Trigonal InB4N5 from first principles

This crystal was modelled from AlB4N5 (R3m; itself made from BN by substitution) by replacing Al by In.

PBE: plane-wave DFT (VASP), gave the structure
MACE-MPA-0: machine-learned potential, relaxed for itself

Computing times, on virtual CPUs of a shared server
Method | k-points | One run
PBE (VASP) | 12×12×12 | 4.7 min on 2 CPUs
MACE-MPA-0 | n/a | under 1 s on 1 CPU
One run is the wall time to compute the 10-atom cell from scratch, at fixed geometry with those k-points, plus any analysis of its bands, orbitals and charges, which differs between methods.

An atom moved by 0.9 Å as the cell relaxed, so its bonds may not be those that it was built with. A machine-learned potential finds that this structure, once disturbed, distorts and gains at least 285 meV per atom. The density of states is a broadened average over interpolated bands, and can be 20% or more from the value at the Fermi level itself. The orbitals' densities at the program's own Fermi level add up to more than the PBE density of states. Two such values in three are over 10% too low, and some by half.

The crystal is trigonal (R3m). Its primitive cell in JSON:
{"lattice_angstrom": [[1.3093, 2.2678, 0.0], [-1.3093, 2.2678, 0.0], [0.0, -1.5119, 13.0564]], "species": ["B", "B", "B", "B", "N", "N", "N", "N", "N", "In"], "fractional": [[0.5808, 0.5808, 0.7424], [0.1934, 0.1934, 0.5802], [0.8065, 0.8065, 0.4194], [0.4191, 0.4191, 0.2572], [0.6195, 0.6195, 0.8586], [0.2337, 0.2337, 0.7011], [0.8472, 0.8472, 0.5416], [0.4606, 0.4606, 0.3819], [0.0743, 0.0743, 0.2228], [0.0149, 0.0149, 0.0448]]}

Method | Formation energy (eV/atom) | Volume per atom (Å³) | Bulk modulus (GPa) | Density of states at E_F (states/eV per atom)
PBE | −0.451 | 7.75 | n/a | 0.16
MACE-MPA-0 | −0.555 | 7.63 | 267 | n/a

It has no band gap in PBE, and the states at the Fermi level are mainly N p. The tight-binding model GFN1-xTB has no result, as its cell changes shape by over a third as it relaxes.

At 0 K, MACE-MPA-0 finds no imaginary vibration at the zone centre.